Relaxed structures: Sr4PtAg

One point defect at a time was put into Sr4PtAg: Sr vacancy; Pt interstitial. The perfect cell has 24 atoms. Its lattice was held, and the atoms relaxed.

Sr4PtAg (P4/mmm), relaxed in r2SCAN:
{"group": "P4/mmm", "cell": {"a": 5.338, "c": 7.631}, "sites": [["Ag", "1d", 0.5, 0.5, 0.5], ["Pt", "1a", 0, 0, 0], ["Sr", "4i", 0, 0.5, 0.2376]]}

Sr4PtAg (P4/mmm), relaxed in PBEsol:
{"group": "P4/mmm", "cell": {"a": 5.269, "c": 7.525}, "sites": [["Ag", "1d", 0.5, 0.5, 0.5], ["Pt", "1a", 0, 0, 0], ["Sr", "4i", 0, 0.5, 0.2379]]}

A neutral Sr vacancy in Sr4PtAg (P4/mmm), 24-atom cell, relaxed in r2SCAN:
23
Lattice="0 10.6761 0 -10.6761 0 0 5.3381 5.3381 7.6305" pbc="T T T"
Sr -5.338 2.669 1.74
Sr 0 8.007 1.74
Sr -8.277 5.108 1.806
Sr -2.399 5.108 1.806
Sr -8.277 10.907 1.806
Sr -2.399 10.907 1.806
Sr -5.338 8.007 1.867
Ag -8.017 8.007 3.8
Ag -2.659 8.007 3.8
Ag -7.944 13.345 3.881
Ag -2.732 13.345 3.881
Sr -5.338 13.345 5.701
Sr 0 13.345 5.704
Sr -2.665 5.341 5.796
Sr 2.665 5.341 5.796
Sr 0 8.007 5.767
Sr -2.665 10.673 5.796
Sr 2.665 10.673 5.796
Sr -5.338 8.007 6.516
Pt -5.338 10.879 7.505
Pt -5.338 15.811 7.505
Pt 0 5.362 7.599
Pt 0 10.652 7.599

A neutral Sr vacancy in Sr4PtAg (P4/mmm), 24-atom cell, relaxed in PBEsol:
23
Lattice="0 10.5378 0 -10.5378 0 0 5.2689 5.2689 7.5252" pbc="T T T"
Sr -5.269 2.634 1.739
Sr 0 7.903 1.733
Sr -8.156 5.049 1.775
Sr -2.381 5.049 1.775
Sr -5.269 7.903 1.84
Sr -8.156 10.757 1.775
Sr -2.381 10.757 1.775
Ag -7.907 7.903 3.751
Ag -2.63 7.903 3.751
Ag -7.849 13.172 3.822
Ag -2.689 13.172 3.822
Sr -5.269 13.172 5.626
Sr 0 13.172 5.628
Sr -2.632 5.27 5.707
Sr 2.632 5.27 5.707
Sr 0 7.903 5.702
Sr -2.632 10.537 5.707
Sr 2.632 10.537 5.707
Sr -5.269 7.903 6.415
Pt -5.269 10.741 7.401
Pt -5.269 15.604 7.401
Pt 0 5.293 7.501
Pt 0 10.514 7.501

A neutral Pt interstitial in Sr4PtAg (P4/mmm), 24-atom cell, relaxed in r2SCAN:
{"group": "Fmm2", "cell": {"a": 15.098, "b": 15.261, "c": 15.098}, "sites": [["Ag", "4a", 0, 0, 0.5169], ["Ag", "4a", 0, 0, 0.7492], ["Ag", "8d", 0.2476, 0, 0.7601], ["Pt", "4a", 0, 0, 0.0114], ["Pt", "8b", 0.25, 0.25, 0.0092], ["Pt", "8c", 0, 0.2486, 0.2604], ["Sr", "16e", 0.1205, 0.1259, 0.8892], ["Sr", "16e", 0.1205, 0.125, 0.1313], ["Sr", "16e", 0.1263, 0.1332, 0.3836], ["Sr", "16e", 0.1273, 0.1355, 0.6367]]}

A neutral Pt interstitial in Sr4PtAg (P4/mmm), 24-atom cell, relaxed in PBEsol:
{"group": "Fmm2", "cell": {"a": 14.903, "b": 15.05, "c": 14.903}, "sites": [["Ag", "4a", 0, 0, 0.5176], ["Ag", "4a", 0, 0, 0.7495], ["Ag", "8d", 0.247, 0, 0.7601], ["Pt", "4a", 0, 0, 0.011], ["Pt", "8b", 0.25, 0.25, 0.0091], ["Pt", "8c", 0, 0.2492, 0.2604], ["Sr", "16e", 0.1206, 0.126, 0.8891], ["Sr", "16e", 0.1207, 0.1252, 0.1313], ["Sr", "16e", 0.1263, 0.1329, 0.3837], ["Sr", "16e", 0.1273, 0.1352, 0.6366]]}
